Relaxed structures: Ni6ZnSn

In Ni6ZnSn, every Sn atom was replaced by Ge or Pb. Each began in the structure of Ni6ZnSn, and the atoms and the lattice relaxed within its symmetry.

Ni6ZnSn (P-6m2), spin-polarized, relaxed in PBEsol (VASP):
{"group": "P-6m2", "cell": {"a": 5.137, "c": 4.108}, "sites": [["Ni", "3j", 0.5087, 0.0174, 0], ["Ni", "3k", 0.3372, 0.1686, 0.5], ["Sn", "1d", "1/3", "2/3", 0.5], ["Zn", "1a", 0, 0, 0]]}

Ni6ZnGe (P-6m2), spin-polarized, relaxed in PBEsol (VASP):
{"group": "P-6m2", "cell": {"a": 5.004, "c": 4.033}, "sites": [["Ge", "1d", "1/3", "2/3", 0.5], ["Ni", "3j", 0.5022, 0.0044, 0], ["Ni", "3k", 0.3368, 0.1684, 0.5], ["Zn", "1a", 0, 0, 0]]}

Ni6ZnPb (P-6m2), spin-polarized, relaxed in PBEsol (VASP):
{"group": "P-6m2", "cell": {"a": 5.207, "c": 4.131}, "sites": [["Ni", "3j", 0.5123, 0.0246, 0], ["Ni", "3k", 0.3376, 0.1688, 0.5], ["Pb", "1d", "1/3", "2/3", 0.5], ["Zn", "1a", 0, 0, 0]]}

Ni6ZnGe (P-6m2), held on the lattice of Ni6ZnSn, spin-polarized, relaxed in r2SCAN (VASP):
{"group": "P-6m2", "cell": {"a": 5.155, "c": 4.131}, "sites": [["Ge", "1d", "1/3", "2/3", 0.5], ["Ni", "3j", 0.5023, 0.0046, 0], ["Ni", "3k", 0.3391, 0.1696, 0.5], ["Zn", "1a", 0, 0, 0]]}

Ni6ZnGe (P-6m2), held on the lattice of Ni6ZnSn, spin-polarized, relaxed in PBEsol (VASP):
{"group": "P-6m2", "cell": {"a": 5.137, "c": 4.108}, "sites": [["Ge", "1d", "1/3", "2/3", 0.5], ["Ni", "3j", 0.5024, 0.0049, 0], ["Ni", "3k", 0.338, 0.169, 0.5], ["Zn", "1a", 0, 0, 0]]}
